Relaxed structures: PbCd3Se2Te2

In PbCd3Se2Te2, every Cd atom was replaced by Mg or Zn. Each began in the structure of PbCd3Se2Te2, and the atoms and the lattice relaxed within its symmetry.

PbCd3Se2Te2 (Amm2), relaxed in LDA (CP2K):
{"group": "Amm2", "cell": {"a": 4.394, "b": 9.968, "c": 11.203}, "sites": [["Cd", "2a", 0, 0, 0.4782], ["Cd", "4e", 0.5, 0.2188, 0.743], ["Pb", "2a", 0, 0, 0.0806], ["Se", "4d", 0, 0.2103, 0.6152], ["Te", "2b", 0.5, 0, 0.3246], ["Te", "2b", 0.5, 0, 0.9001]]}

PbMg3Se2Te2 (Amm2), relaxed in PBEsol (our DFT code):
{"group": "Amm2", "cell": {"a": 4.381, "b": 9.996, "c": 11.191}, "sites": [["Mg", "2a", 0, 0, 0.4865], ["Mg", "4e", 0.5, 0.2236, 0.7398], ["Pb", "2a", 0, 0, 0.0751], ["Se", "4d", 0, 0.2059, 0.6202], ["Te", "2b", 0.5, 0, 0.3284], ["Te", "2b", 0.5, 0, 0.8899]]}

PbMg3Se2Te2 (Amm2), relaxed in LDA (CP2K):
{"group": "Amm2", "cell": {"a": 4.334, "b": 9.966, "c": 11.104}, "sites": [["Mg", "2a", 0, 0, 0.4854], ["Mg", "4e", 0.5, 0.2224, 0.7418], ["Pb", "2a", 0, 0, 0.0757], ["Se", "4d", 0, 0.2086, 0.6174], ["Te", "2b", 0.5, 0, 0.3272], ["Te", "2b", 0.5, 0, 0.8933]]}

PbZn3Se2Te2 (Amm2), relaxed in PBEsol (our DFT code):
{"group": "Amm2", "cell": {"a": 4.172, "b": 9.566, "c": 10.967}, "sites": [["Pb", "2a", 0, 0, 0.0768], ["Se", "4d", 0, 0.1999, 0.6211], ["Te", "2b", 0.5, 0, 0.3369], ["Te", "2b", 0.5, 0, 0.8828], ["Zn", "2a", 0, 0, 0.4842], ["Zn", "4e", 0.5, 0.2218, 0.7386]]}

PbZn3Se2Te2 (Amm2), relaxed in LDA (CP2K):
{"group": "Amm2", "cell": {"a": 4.136, "b": 9.461, "c": 10.848}, "sites": [["Pb", "2a", 0, 0, 0.0745], ["Se", "4d", 0, 0.2011, 0.6209], ["Te", "2b", 0.5, 0, 0.3374], ["Te", "2b", 0.5, 0, 0.8832], ["Zn", "2a", 0, 0, 0.4846], ["Zn", "4e", 0.5, 0.2245, 0.7392]]}

PbZn3Se2Te2 (Amm2), held on the lattice of PbCd3Se2Te2, relaxed in r2SCAN (our DFT code):
{"group": "Amm2", "cell": {"a": 4.48, "b": 10.124, "c": 11.525}, "sites": [["Pb", "2a", 0, 0, 0.0628], ["Se", "4d", 0, 0.2023, 0.6257], ["Te", "2b", 0.5, 0, 0.3496], ["Te", "2b", 0.5, 0, 0.8783], ["Zn", "2a", 0, 0, 0.4904], ["Zn", "4e", 0.5, 0.215, 0.7337]]}

PbZn3Se2Te2 (Amm2), held on the lattice of PbCd3Se2Te2, relaxed in PBEsol (our DFT code):
{"group": "Amm2", "cell": {"a": 4.436, "b": 10.044, "c": 11.318}, "sites": [["Pb", "2a", 0, 0, 0.0666], ["Se", "4d", 0, 0.2024, 0.6247], ["Te", "2b", 0.5, 0, 0.3456], ["Te", "2b", 0.5, 0, 0.8794], ["Zn", "2a", 0, 0, 0.4895], ["Zn", "4e", 0.5, 0.2173, 0.7348]]}

PbZn3Se2Te2 (Amm2), held on the lattice of PbCd3Se2Te2, relaxed in LDA (CP2K):
{"group": "Amm2", "cell": {"a": 4.394, "b": 9.968, "c": 11.204}, "sites": [["Pb", "2a", 0, 0, 0.0635], ["Se", "4d", 0, 0.204, 0.6245], ["Te", "2b", 0.5, 0, 0.3466], ["Te", "2b", 0.5, 0, 0.8784], ["Zn", "2a", 0, 0, 0.4911], ["Zn", "4e", 0.5, 0.2221, 0.7357]]}
